Relaxed structures from a DFT study of interstitial H in AlP (F-43m)

They can include metastable forms and reference structures, such as a clean host or a free molecule. Learned potentials proposed many of the starting structures, and made any amorphous part.

A periodic cell (Al27HP27, charge +1), relaxed in r2SCAN:
55
Lattice="-8.2175 0 8.2175 0 8.2175 8.2175 -8.2175 8.2175 0" pbc="T T T"
Al -5.468 2.743 2.738
Al -8.197 5.47 2.736
Al -5.348 8.108 2.768
Al -0.271 3.011 2.984
P -4.083 4.107 4.101
P -6.821 6.842 4.099
P -9.598 9.563 4.123
Al -5.468 0.006 5.469
Al -8.197 2.739 5.471
Al -10.937 5.474 5.463
Al -5.451 5.472 5.474
Al -8.172 8.212 5.479
Al -5.465 10.933 5.48
Al -10.946 10.964 5.491
P -6.821 4.104 6.841
P -9.557 6.843 6.824
P -4.09 6.846 6.847
P -12.283 9.571 6.824
P -6.833 9.591 6.849
P -9.572 12.335 6.857
Al -8.173 5.494 8.195
Al -10.908 8.212 8.202
Al -5.464 8.212 8.208
Al -0.059 8.197 8.209
Al -2.759 10.941 8.197
Al -13.595 10.989 8.151
Al -8.2 10.958 8.22
Al -10.947 13.697 8.225
P -9.596 4.132 9.531
P -12.261 6.809 9.55
P -14.836 9.422 9.458
P -6.837 6.859 9.581
P -9.568 9.588 9.581
P -4.11 9.593 9.579
P -12.31 12.33 9.6
P -6.83 12.331 9.582
P -9.588 15.067 9.609
H -15.278 10.279 10.478
Al -5.47 5.496 10.94
Al -2.762 8.216 10.943
Al -10.935 5.481 10.961
Al -8.201 8.225 10.955
Al -10.928 10.953 10.951
P -9.566 6.854 12.327
P -12.302 9.588 12.318
P -6.832 9.593 12.323
P -9.566 12.326 12.322
P -12.323 15.064 12.326
P -15.043 12.37 12.364
Al -10.942 8.212 13.698
Al -16.428 13.736 13.74
P -12.32 12.329 15.042
P -9.579 9.601 15.06
P -15.045 15.099 15.095
Al -13.681 13.681 16.428

A periodic cell (Al27HP27, charge -1), relaxed in r2SCAN:
55
Lattice="-8.2175 0 8.2175 0 8.2175 8.2175 -8.2175 8.2175 0" pbc="T T T"
Al -0.019 0.034 0.016
Al -2.76 2.762 0.025
Al -5.505 5.5 0.034
Al -2.742 0.052 2.744
Al -8.22 5.496 2.748
Al -5.495 2.752 2.753
Al -0.027 2.758 2.759
Al -2.754 5.495 2.754
Al -5.489 8.236 2.759
P -4.121 4.122 4.123
P -6.861 6.868 4.122
P -9.594 9.606 4.131
Al -5.502 0.048 5.506
Al -8.225 2.764 5.483
Al -2.752 2.751 5.498
Al -5.491 5.492 5.492
Al -0.035 5.498 5.508
Al -8.255 8.201 5.523
Al -2.759 8.235 5.487
P -9.657 6.779 6.798
P -6.862 4.129 6.863
P -4.121 6.868 6.86
P -12.335 9.603 6.875
P -6.846 9.58 6.855
P -9.597 12.336 6.871
Al -5.484 2.762 8.225
Al -8.223 5.527 8.242
Al -2.746 5.495 8.219
Al -10.941 8.191 8.2
Al -8.223 10.93 8.226
Al -5.52 8.192 8.265
P -9.602 4.131 9.602
P -12.344 6.872 9.604
P -15.076 9.618 9.605
P -9.588 9.563 9.596
P -4.13 9.607 9.594
P -12.298 12.32 9.551
P -6.87 12.339 9.598
P -9.599 15.092 9.599
P -6.777 6.765 9.682
Al -8.19 8.185 10.944
Al -10.978 10.981 10.978
Al -13.502 13.526 11.19
P -9.603 6.869 12.343
P -12.338 9.594 12.335
P -6.87 9.604 12.337
P -9.56 12.328 12.305
P -12.333 15.21 12.347
P -15.151 12.325 12.38
H -12.378 12.529 12.351
Al -11.149 13.566 13.543
Al -13.672 11.022 13.671
P -9.608 9.621 15.072
P -12.376 12.334 15.142
P -15.088 15.096 15.087

A periodic cell (Al27HP27, atomic moments summing to 0.5 μB), relaxed in r2SCAN:
55
Lattice="-8.2175 0 8.2175 0 8.2175 8.2175 -8.2175 8.2175 0" pbc="T T T"
Al -0.016 0.004 0.018
Al -2.752 2.739 0.021
Al -5.493 5.484 0.028
Al -2.737 0.015 2.741
Al -5.493 2.74 2.758
Al -0.019 2.739 2.756
Al -8.217 5.486 2.754
Al -2.752 5.481 2.756
Al -5.489 8.224 2.76
P -4.122 4.113 4.124
P -6.859 6.859 4.13
P -9.599 9.59 4.131
Al -5.511 0.014 5.513
Al -8.225 2.737 5.5
Al -2.755 2.74 5.495
Al -5.491 5.479 5.494
Al -0.026 5.484 5.496
Al -8.232 8.216 5.507
Al -2.758 8.224 5.492
Al -5.485 10.974 5.489
P -6.864 4.119 6.867
P -9.612 6.838 6.854
P -4.128 6.859 6.861
P -12.337 9.589 6.869
P -6.859 9.595 6.863
P -9.601 12.328 6.864
Al -5.498 2.736 8.227
Al -8.231 5.486 8.239
Al -2.75 5.485 8.219
Al -10.96 8.215 8.235
Al -5.503 8.214 8.237
Al -8.233 10.95 8.236
P -9.601 4.115 9.604
P -6.844 6.834 9.621
P -12.338 6.859 9.608
P -15.08 9.593 9.605
P -9.607 9.596 9.611
P -4.128 9.591 9.602
P -12.334 12.329 9.575
P -6.862 12.329 9.603
P -9.599 15.065 9.601
Al -8.231 8.213 10.963
Al -10.981 10.982 10.985
Al -13.678 13.658 11.006
P -9.604 6.86 12.341
P -12.341 9.601 12.343
P -6.867 9.589 12.339
P -9.575 12.331 12.338
H -12.277 12.761 12.266
P -12.339 15.115 12.347
P -15.101 12.328 12.352
Al -10.996 13.666 13.689
P -9.602 9.593 15.081
P -12.347 12.33 15.102
P -15.086 15.066 15.088

A periodic cell (Al27HP27, charge +1), relaxed in r2SCAN:
55
Lattice="-8.2175 0 8.2175 0 8.2175 8.2175 -8.2175 8.2175 0" pbc="T T T"
Al -0.018 2.753 2.741
P -4.093 4.103 4.079
P -6.886 6.9 4.065
P -9.605 9.602 4.101
Al -5.207 5.782 5.208
Al -2.763 8.224 5.47
Al -8.236 8.252 5.484
Al -10.946 10.968 5.489
Al -5.5 10.972 5.472
H -6.499 4.652 5.935
P -9.608 6.863 6.822
P -12.332 9.59 6.822
P -6.865 9.608 6.845
P -9.593 12.342 6.849
P -4.107 6.879 6.898
P -7.059 3.92 6.987
Al -10.968 8.226 8.207
Al -0.025 8.202 8.219
Al -5.522 8.251 8.232
Al -13.647 10.912 8.244
Al -8.235 10.963 8.22
Al -2.789 10.963 8.224
Al -10.947 13.682 8.232
Al -5.5 13.705 8.208
Al -8.303 5.527 8.255
P -9.619 4.106 9.587
P -12.346 6.863 9.572
P -6.871 6.854 9.58
P -15.101 9.608 9.566
P -9.607 9.595 9.581
P -4.141 9.599 9.606
P -12.344 12.341 9.586
P -6.867 12.34 9.582
P -9.607 15.071 9.604
Al -10.958 5.496 10.927
Al -8.242 8.22 10.95
Al -13.708 8.258 10.914
Al -8.241 13.678 10.948
Al -5.504 5.485 10.957
Al -2.765 8.223 10.964
Al -10.977 10.956 10.95
Al -5.525 10.965 10.953
P -9.611 6.856 12.324
P -12.351 9.597 12.322
P -6.878 9.592 12.329
P -15.088 12.339 12.32
P -9.615 12.329 12.329
P -12.353 15.072 12.322
Al -8.232 5.489 13.691
Al -5.505 8.216 13.691
Al -8.35 10.852 13.669
Al -10.989 13.699 13.691
P -9.659 9.551 15.097
P -12.351 12.337 15.062
P -15.088 15.077 15.063

A periodic cell (Al27HP27, charge +1), relaxed in r2SCAN:
55
Lattice="-8.2175 0 8.2175 0 8.2175 8.2175 -8.2175 8.2175 0" pbc="T T T"
Al -2.747 2.734 0.02
Al -2.743 0.022 2.743
Al -2.736 5.457 2.739
Al -0.012 2.829 2.834
Al -5.449 8.132 2.773
P -4.106 4.096 4.109
P -6.859 6.825 4.115
P -9.572 9.588 4.111
Al -2.785 8.199 5.433
Al -5.47 0.023 5.467
Al -10.945 5.483 5.487
Al -5.479 5.454 5.477
Al -0.007 5.47 5.472
Al -8.212 8.212 5.486
Al -10.952 10.947 5.478
Al -5.475 10.956 5.499
P -4.115 6.84 6.84
P -6.845 9.585 6.848
P -9.586 12.326 6.848
P -6.855 4.099 6.853
P -9.579 6.851 6.855
P -12.321 9.588 6.856
Al -0.276 7.924 7.935
Al -5.4 2.816 8.193
Al -8.211 5.481 8.223
Al -2.752 5.462 8.209
Al -10.951 8.212 8.221
Al -5.48 8.209 8.213
Al -8.219 10.945 8.215
Al -5.471 13.661 8.235
H -15.88 9.289 8.876
P -9.574 4.101 9.586
P -12.32 6.829 9.579
P -6.844 6.85 9.588
P -9.587 9.584 9.586
P -4.111 9.58 9.582
P -6.847 12.308 9.587
P -12.301 12.357 9.613
P -9.608 15.035 9.612
P -14.893 9.778 9.767
Al -5.465 5.51 10.967
Al -8.22 8.21 10.951
Al -5.473 10.944 10.957
Al -10.941 10.953 10.953
Al -8.203 13.66 10.959
P -9.593 6.843 12.321
P -12.352 9.603 12.301
P -6.85 9.581 12.318
P -9.586 12.322 12.335
P -12.308 15.085 12.339
P -15.031 12.369 12.365
Al -8.202 10.948 13.68
P -9.634 9.595 15.017
P -15.031 15.04 15.047
P -12.31 12.325 15.07

A periodic cell (Al27HP27, atomic moments summing to 0.4 μB), relaxed in r2SCAN:
55
Lattice="-8.2175 0 8.2175 0 8.2175 8.2175 -8.2175 8.2175 0" pbc="T T T"
Al -8.206 8.211 0.007
Al -8.204 5.465 2.742
Al -10.939 8.213 2.74
Al -5.474 8.208 2.743
Al -5.474 2.724 2.752
P -4.1 4.097 4.112
P -6.835 6.839 4.111
P -9.576 9.591 4.112
Al -8.193 2.725 5.471
Al -5.464 5.462 5.481
Al -13.683 8.212 5.48
Al -8.201 8.211 5.471
Al -2.728 8.208 5.493
Al -10.952 10.945 5.489
Al -5.464 10.941 5.479
Al -8.205 13.68 5.496
P -6.832 4.097 6.847
P -9.569 6.835 6.827
P -6.832 9.575 6.849
P -4.094 6.836 6.853
P -12.302 9.561 6.86
P -9.573 12.309 6.858
Al -8.197 5.494 8.212
Al -10.928 8.172 8.233
Al -5.453 8.21 8.219
Al -13.673 10.944 8.21
Al -8.206 10.932 8.225
Al -2.748 10.94 8.196
Al -10.941 13.682 8.223
Al -5.479 13.681 8.221
P -9.578 4.088 9.587
H -9.536 6.098 9.626
P -12.337 6.834 9.592
P -6.808 6.833 9.581
P -15.051 9.589 9.585
P -9.571 9.561 9.59
P -4.095 9.588 9.595
P -12.306 12.309 9.591
P -6.84 12.31 9.59
P -9.573 15.058 9.591
Al -8.219 8.165 10.943
Al -10.949 5.492 10.964
Al -16.4 10.947 10.979
Al -10.938 10.931 10.957
Al -13.664 13.681 10.955
P -12.313 9.573 12.33
P -6.848 9.558 12.315
P -15.042 12.331 12.335
P -9.573 12.31 12.323
P -12.311 15.064 12.326
P -9.581 6.834 12.354
Al -10.941 13.682 13.683
P -9.567 9.587 15.067
P -12.32 12.328 15.059
P -15.054 15.063 15.069

A periodic cell (Al27HP27, atomic moments summing to 0.4 μB), relaxed in r2SCAN:
55
Lattice="-8.2175 0 8.2175 0 8.2175 8.2175 -8.2175 8.2175 0" pbc="T T T"
Al -8.221 8.218 0.011
Al -2.75 0.002 2.747
Al -8.223 5.487 2.742
Al -5.48 2.743 2.756
Al -5.502 8.244 2.772
Al -8.217 10.95 2.756
P -4.107 4.121 4.115
P -6.856 6.855 4.117
P -9.599 9.595 4.115
Al -5.475 0.011 5.486
Al -8.221 2.745 5.486
Al -2.747 2.743 5.49
Al -5.483 5.476 5.485
Al -8.225 8.224 5.476
Al -2.748 8.218 5.498
Al -5.482 10.961 5.493
Al -8.224 13.7 5.493
P -9.589 6.848 6.825
P -6.852 4.114 6.855
P -4.124 6.855 6.86
P -12.32 9.586 6.867
P -6.86 9.594 6.854
P -9.594 12.334 6.859
Al -5.477 2.745 8.22
Al -8.248 5.479 8.226
Al -2.747 5.484 8.224
Al -10.932 8.198 8.237
Al -5.498 8.217 8.228
Al -2.752 10.94 8.224
Al -8.227 10.959 8.227
Al -5.499 13.677 8.209
H -10.277 6.673 9.457
P -9.589 4.076 9.59
P -6.871 6.849 9.591
P -12.378 6.85 9.603
P -15.068 9.598 9.592
P -9.594 9.601 9.602
P -4.125 9.586 9.597
P -12.336 12.34 9.595
P -6.855 12.326 9.599
P -9.596 15.074 9.594
Al -10.935 5.486 10.945
Al -5.498 5.481 10.96
Al -8.231 8.217 10.968
Al -10.967 10.966 10.961
P -9.597 6.856 12.348
P -12.327 9.599 12.342
P -6.854 9.595 12.337
P -15.074 12.331 12.342
P -9.59 12.332 12.326
P -12.342 15.068 12.326
Al -10.965 13.697 13.686
P -9.588 9.59 15.074
P -12.322 12.332 15.073
P -15.066 15.078 15.07

A periodic cell (Al27HP27, charge -1), relaxed in r2SCAN:
55
Lattice="-8.2175 0 8.2175 0 8.2175 8.2175 -8.2175 8.2175 0" pbc="T T T"
Al -5.465 2.764 2.757
Al -8.208 5.487 2.774
Al -10.953 8.235 2.782
P -4.09 4.135 4.128
P -6.833 6.865 4.124
P -9.576 9.611 4.128
Al -8.201 2.769 5.486
Al -10.948 5.487 5.492
Al -5.47 5.498 5.501
Al -13.658 8.232 5.486
Al -8.206 8.232 5.492
Al -10.939 10.97 5.501
Al -0.038 5.556 5.557
Al -2.663 8.18 5.558
P -6.837 4.127 6.862
P -9.575 6.861 6.86
P -4.131 6.869 6.872
P -12.311 9.607 6.863
P -6.833 9.607 6.861
P -9.567 12.308 6.866
H -1.27 6.912 6.958
Al -0.218 7.998 8.006
Al -10.952 2.768 8.236
Al -13.663 5.489 8.23
Al -8.204 5.492 8.235
Al -2.658 5.558 8.177
Al -10.945 8.23 8.232
Al -5.474 8.234 8.236
Al -8.204 10.962 8.235
Al -13.72 10.935 8.256
P -15.151 9.514 9.5
P -9.576 4.125 9.603
P -12.315 6.867 9.605
P -6.831 6.864 9.607
P -9.577 9.605 9.606
P -4.099 9.607 9.611
P -12.316 12.345 9.566
P -6.837 12.351 9.6
P -9.61 15.059 9.693
Al -13.724 8.262 10.933
Al -16.398 10.932 10.933
Al -10.937 5.5 10.966
Al -8.202 8.232 10.965
Al -10.98 10.967 10.968
Al -13.686 13.672 10.97
P -9.566 6.869 12.307
P -12.308 9.565 12.346
P -6.828 9.605 12.34
P -15.088 12.341 12.339
P -9.583 12.334 12.336
P -12.318 15.074 12.338
Al -13.686 10.965 13.675
P -14.967 15.06 15.047
P -9.598 9.687 15.057
P -12.32 12.333 15.073

A periodic cell (Al27HP27, charge -1), relaxed in r2SCAN:
55
Lattice="-8.2175 0 8.2175 0 8.2175 8.2175 -8.2175 8.2175 0" pbc="T T T"
Al -2.741 2.74 0.016
Al -5.483 5.48 0.022
Al -2.732 0.02 2.737
Al -0.009 2.742 2.745
Al -8.194 5.481 2.734
Al -2.739 5.477 2.743
Al -5.475 8.209 2.744
P -4.11 4.108 4.112
P -6.846 6.854 4.112
P -9.581 9.588 4.114
Al -5.481 0.018 5.484
Al -8.201 2.739 5.48
Al -5.478 5.478 5.482
Al -0.012 5.48 5.486
Al -8.235 8.196 5.511
Al -2.74 8.208 5.481
Al -10.956 10.952 5.482
P -9.65 6.786 6.79
P -6.839 9.595 6.832
P -6.848 4.114 6.853
P -4.109 6.852 6.853
P -12.325 9.587 6.855
P -9.583 12.324 6.85
Al -8.216 0.009 8.22
Al -5.474 2.741 8.21
Al -8.224 5.51 8.213
Al -2.73 5.48 8.204
Al -10.925 8.201 8.206
Al -5.509 8.203 8.229
Al -8.222 10.921 8.224
P -12.312 12.328 9.53
P -9.584 4.114 9.588
P -6.806 6.797 9.634
P -12.324 6.854 9.59
P -15.061 9.596 9.594
P -9.615 9.602 9.612
P -4.112 9.584 9.583
P -6.848 12.321 9.587
P -9.582 15.073 9.588
Al -8.211 8.206 10.929
Al -5.478 10.95 10.959
Al -11.041 11.05 11.048
Al -13.575 13.584 11.079
P -9.587 6.852 12.329
P -12.327 9.546 12.332
P -6.853 9.585 12.326
P -15.116 12.322 12.346
P -9.513 12.323 12.309
H -12.284 12.379 12.339
P -12.328 15.148 12.323
Al -11.109 13.543 13.543
Al -13.625 11.026 13.633
P -9.59 9.597 15.064
P -12.348 12.319 15.133
P -15.066 15.072 15.072

A periodic cell (Al64HP64, charge +1), relaxed in r2SCAN:
129
Lattice="-10.9567 0 10.9567 0 10.9567 10.9567 -10.9567 10.9567 0" pbc="T T T"
Al -5.492 2.744 2.746
Al -8.217 5.475 2.743
Al -2.768 5.509 2.748
Al -5.447 8.193 2.753
Al -8.101 10.848 2.769
Al -0.307 3.023 3.009
P -4.11 4.112 4.111
P -6.841 6.843 4.109
P -9.579 9.582 4.105
P -12.365 12.298 4.145
Al -8.219 2.742 5.481
Al -2.771 2.748 5.513
Al -10.954 5.475 5.478
Al -5.478 5.481 5.488
Al -0.015 5.523 5.525
Al -8.207 8.208 5.483
Al -2.737 8.224 5.494
Al -10.929 10.949 5.496
Al -5.47 10.952 5.486
Al -8.216 13.675 5.498
P -9.58 6.844 6.844
P -12.318 9.583 6.839
P -6.846 9.587 6.849
P -6.844 4.106 6.851
P -4.108 6.85 6.854
P -15.065 12.317 6.854
P -9.588 12.326 6.863
P -12.329 15.069 6.857
Al -8.209 5.481 8.214
Al -2.739 5.489 8.229
Al -10.946 8.215 8.211
Al -5.479 8.217 8.221
Al -0.004 8.226 8.232
Al -8.212 10.95 8.225
Al -13.681 10.953 8.215
Al -2.751 10.955 8.218
Al -16.412 13.705 8.208
Al -10.959 13.7 8.231
Al -5.485 13.692 8.213
Al -8.217 16.43 8.221
P -9.582 4.105 9.587
P -12.318 6.844 9.578
P -6.846 6.847 9.591
P -15.047 9.577 9.576
P -9.59 9.588 9.587
P -4.111 9.588 9.592
P -17.764 12.31 9.556
P -12.326 12.327 9.588
P -6.852 12.331 9.587
P -15.062 15.072 9.594
P -9.587 15.069 9.591
P -12.327 17.814 9.601
Al -8.121 2.775 10.88
Al -10.931 5.503 10.945
Al -16.403 10.946 10.948
Al -0.071 10.915 10.927
Al -2.779 13.681 10.946
Al -13.681 8.215 10.952
Al -8.213 8.226 10.951
Al -2.752 8.214 10.963
Al -10.954 10.96 10.959
Al -5.492 10.952 10.952
Al -13.691 13.697 10.958
Al -8.221 13.696 10.961
Al -16.431 16.442 10.961
Al -10.958 16.434 10.961
Al -5.483 16.432 10.955
Al -8.213 19.155 10.957
P -20.326 12.146 12.168
P -12.368 4.148 12.285
P -15.061 6.848 12.313
P -9.589 6.865 12.326
P -17.746 9.535 12.305
P -12.324 9.588 12.325
P -6.854 9.591 12.329
P -15.058 12.323 12.325
P -9.588 12.329 12.329
P -4.131 12.329 12.327
P -17.801 15.069 12.341
P -12.325 15.065 12.327
P -6.85 15.069 12.327
P -15.068 17.805 12.335
P -9.585 17.802 12.328
P -12.34 20.54 12.35
H -20.817 13.027 13.19
Al -8.22 5.502 13.683
Al -10.958 8.23 13.702
Al -5.487 8.217 13.695
Al -13.689 10.955 13.698
Al -8.221 10.961 13.699
Al -2.779 10.953 13.686
Al -16.417 13.691 13.695
Al -10.956 13.695 13.698
Al -13.693 16.431 13.695
Al -10.952 19.159 13.7
P -12.329 6.855 15.069
P -15.057 9.588 15.072
P -9.587 9.591 15.071
P -17.798 12.329 15.064
P -12.325 12.326 15.067
P -6.851 12.329 15.071
P -20.535 15.107 15.109
P -15.062 15.066 15.067
P -9.587 15.065 15.067
P -17.81 17.803 15.068
P -12.326 17.802 15.067
P -15.073 20.541 15.069
Al -8.218 8.223 16.436
Al -10.958 10.959 16.437
Al -5.483 10.958 16.436
Al -13.692 13.693 16.434
Al -16.434 16.433 16.432
Al -13.695 19.17 16.431
P -12.323 9.596 17.816
P -15.065 12.329 17.804
P -9.587 12.327 17.807
P -17.808 15.066 17.798
P -12.325 15.065 17.804
P -20.536 17.824 17.826
P -15.064 17.803 17.8
P -17.804 20.543 17.805
Al -8.216 10.958 19.164
Al -10.953 13.697 19.166
Al -13.694 16.433 19.167
Al -16.431 19.171 19.17
P -12.336 12.34 20.543
P -15.072 15.068 20.535
P -17.801 17.801 20.538
P -20.536 20.555 20.559

A periodic cell (Al64HP64, charge -1), relaxed in r2SCAN:
129
Lattice="-10.9567 0 10.9567 0 10.9567 10.9567 -10.9567 10.9567 0" pbc="T T T"
Al -0.002 0.002 0.002
Al -2.743 2.743 -0.001
Al -5.482 5.479 0.012
Al -8.229 8.226 0.022
Al -2.742 0.004 2.74
Al 0 2.743 2.742
Al -5.48 8.217 2.737
P -4.103 4.11 4.103
P -6.849 6.844 4.11
P -9.59 9.589 4.108
P -12.327 12.331 4.111
Al -5.462 0.052 5.463
Al -5.477 5.472 5.478
Al -0.016 5.476 5.48
Al -13.678 8.223 5.469
Al -8.219 8.217 5.477
Al -2.737 8.217 5.481
Al -10.957 10.96 5.484
Al -13.691 13.702 5.486
Al -8.214 13.696 5.48
P -6.848 4.106 6.849
P -9.586 6.844 6.846
P -4.11 6.844 6.85
P -12.323 9.593 6.849
P -6.848 9.588 6.848
P -9.587 12.327 6.848
P -15.048 12.34 6.853
P -12.326 15.06 6.856
Al -8.234 0.049 8.236
Al -13.689 5.481 8.212
Al -8.219 5.472 8.22
Al -10.958 8.216 8.216
Al -5.477 8.217 8.219
Al -0.024 8.224 8.23
Al -13.737 10.913 8.237
Al -8.22 10.957 8.22
Al -16.433 13.692 8.222
Al -10.957 13.689 8.233
Al -13.695 16.431 8.223
P -15.143 9.498 9.507
P -9.594 4.11 9.595
P -6.846 6.844 9.586
P -12.329 6.851 9.586
P -9.589 9.586 9.59
P -4.108 9.59 9.59
P -17.801 12.339 9.607
P -12.339 12.302 9.581
P -6.848 12.328 9.585
P -15.06 15.059 9.594
P -9.572 15.064 9.574
P -12.332 17.8 9.601
Al -13.727 8.237 10.926
Al -16.414 10.91 10.914
Al -10.947 16.415 10.948
Al -10.96 5.492 10.96
Al -8.215 8.216 10.96
Al -10.963 10.953 10.968
Al -5.485 10.96 10.957
Al -19.168 13.702 10.964
Al -13.691 13.675 10.958
Al -8.232 13.688 10.958
Al -16.431 16.43 10.959
Al -13.695 19.17 10.96
P -12.327 4.112 12.326
P -15.066 6.852 12.325
P -9.587 6.851 12.328
P -17.803 9.596 12.33
P -12.321 9.567 12.327
P -6.85 9.594 12.324
P -20.544 12.331 12.327
P -15.068 12.299 12.31
P -9.577 12.301 12.344
P -4.112 12.331 12.325
P -17.798 15.06 12.329
P -12.322 15.053 12.324
P -6.856 15.062 12.325
P -15.054 17.799 12.323
P -9.599 17.801 12.331
P -12.329 20.547 12.328
Al -13.693 5.492 13.693
Al -8.213 5.478 13.685
Al -10.917 8.239 13.735
Al -5.469 8.222 13.676
Al -8.239 10.905 13.745
Al -19.171 10.959 13.696
Al -13.682 10.95 13.686
Al -16.42 13.682 13.69
Al -10.957 13.674 13.693
Al -5.487 13.703 13.691
Al -13.698 16.415 13.699
Al -8.223 16.432 13.695
Al -10.959 19.171 13.694
P -6.854 12.34 15.048
P -17.77 17.787 15.003
P -12.327 6.853 15.064
P -15.062 9.587 15.062
P -17.804 12.325 15.064
P -12.306 12.298 15.072
P -20.544 15.07 15.065
P -15.067 15.052 15.069
P -9.592 15.059 15.061
P -12.322 17.801 15.055
P -15.066 20.551 15.065
P -9.496 9.486 15.157
Al -10.907 10.904 16.413
Al -16.431 10.956 16.432
Al -13.687 13.681 16.421
Al -8.22 13.691 16.435
Al -10.959 16.431 16.431
Al -16.453 16.463 16.451
Al -18.954 18.994 16.662
P -12.33 9.595 17.803
P -15.065 12.327 17.804
P -9.605 12.338 17.802
P -17.802 15.05 17.799
P -12.329 15.062 17.799
P -20.618 17.788 17.836
P -15.013 17.794 17.773
H -17.824 18.002 17.809
P -17.801 20.701 17.808
Al -16.631 19.029 18.986
Al -19.139 16.487 19.136
Al -13.696 10.959 19.17
Al -16.439 13.698 19.169
Al -10.963 13.702 19.168
P -12.328 12.331 20.544
P -15.066 15.071 20.542
P -20.547 20.552 20.546
P -17.834 17.795 20.609

A periodic cell (Al64HP64, atomic moments summing to 0.4 μB), relaxed in r2SCAN:
129
Lattice="-10.9567 0 10.9567 0 10.9567 10.9567 -10.9567 10.9567 0" pbc="T T T"
Al -0.004 0.004 0.003
Al -2.74 2.743 0.001
Al -5.477 5.476 0.01
Al -8.221 8.221 0.013
Al -2.736 0.004 2.735
Al -5.478 2.739 2.738
Al -0.001 2.743 2.74
Al -8.219 5.48 2.741
Al -10.955 8.221 2.738
Al -5.479 8.22 2.742
P -4.109 4.107 4.109
P -6.848 6.848 4.11
P -9.586 9.59 4.109
P -12.325 12.327 4.109
Al -5.455 0.017 5.456
Al -8.216 2.738 5.481
Al -10.955 5.479 5.478
Al -5.478 5.478 5.478
Al -0.012 5.476 5.478
Al -13.678 8.223 5.472
Al -8.216 8.22 5.479
Al -2.741 8.22 5.479
Al -10.953 10.962 5.48
Al -13.695 13.695 5.479
P -6.848 4.108 6.848
P -9.586 6.849 6.848
P -4.11 6.847 6.847
P -12.322 9.593 6.848
P -6.848 9.59 6.848
P -9.586 12.332 6.847
P -15.063 12.324 6.851
P -12.331 15.061 6.851
Al -8.239 0.015 8.24
Al -10.956 2.739 8.218
Al -5.481 2.738 8.216
Al -13.681 5.474 8.222
Al -8.218 5.48 8.218
Al -2.741 5.479 8.219
Al -10.953 8.221 8.217
Al -5.479 8.22 8.216
Al -0.013 8.221 8.222
Al -13.701 10.946 8.225
Al -8.216 10.963 8.216
Al -10.959 13.694 8.223
P -9.587 4.108 9.588
P -6.847 6.849 9.586
P -12.322 6.851 9.588
P -15.079 9.57 9.574
P -9.586 9.593 9.586
P -4.11 9.59 9.586
P -17.802 12.323 9.59
P -12.331 12.322 9.588
P -6.847 12.332 9.586
P -15.067 15.062 9.586
P -9.591 15.061 9.591
P -12.329 17.804 9.591
Al -8.217 2.738 10.956
Al -10.957 5.482 10.957
Al -5.478 5.479 10.955
Al -13.701 8.219 10.953
Al -8.217 8.221 10.954
Al -2.739 8.22 10.954
Al -16.43 10.944 10.951
Al -10.959 10.959 10.96
Al -5.48 10.962 10.953
Al -13.696 13.693 10.958
Al -8.221 13.695 10.959
Al -10.957 16.433 10.957
P -12.326 4.112 12.326
P -15.067 6.849 12.329
P -9.587 6.85 12.322
P -17.806 9.592 12.33
P -12.326 9.584 12.327
P -6.848 9.592 12.322
P -20.545 12.329 12.327
P -15.066 12.319 12.321
P -9.586 12.322 12.332
P -4.109 12.327 12.325
P -17.803 15.06 12.322
P -12.325 15.062 12.325
P -6.85 15.063 12.331
P -15.06 17.804 12.321
P -9.591 17.805 12.329
P -12.327 20.545 12.326
Al -13.696 5.481 13.696
Al -8.221 5.474 13.681
Al -10.951 8.218 13.703
Al -5.472 8.222 13.679
Al -8.224 10.946 13.702
Al -19.174 10.962 13.699
Al -13.692 10.958 13.694
Al -16.43 13.693 13.694
Al -10.957 13.693 13.696
Al -13.695 16.431 13.695
P -17.796 17.797 15.031
P -12.33 6.849 15.066
P -15.065 9.591 15.065
P -9.574 9.57 15.079
P -17.805 12.33 15.066
P -12.32 12.319 15.067
P -6.851 12.324 15.063
P -20.545 15.071 15.064
P -15.06 15.058 15.06
P -9.586 15.062 15.067
P -12.321 17.804 15.059
P -15.059 20.541 15.059
Al -10.95 10.944 16.431
Al -16.435 10.961 16.435
Al -19.172 13.703 16.436
Al -13.693 13.693 16.431
Al -16.434 16.448 16.434
Al -19.149 19.137 16.454
P -12.33 9.591 17.806
P -15.066 12.33 17.805
P -9.589 12.323 17.803
P -17.804 15.071 17.804
P -12.321 15.061 17.803
P -20.57 17.801 17.809
P -15.031 17.798 17.796
H -17.765 18.424 17.754
P -17.804 20.594 17.804
Al -16.453 19.139 19.149
Al -13.699 10.962 19.174
Al -16.436 13.703 19.172
Al -19.175 16.447 19.174
P -12.328 12.329 20.544
P -15.064 15.07 20.544
P -17.81 17.802 20.569
P -20.55 20.54 20.55
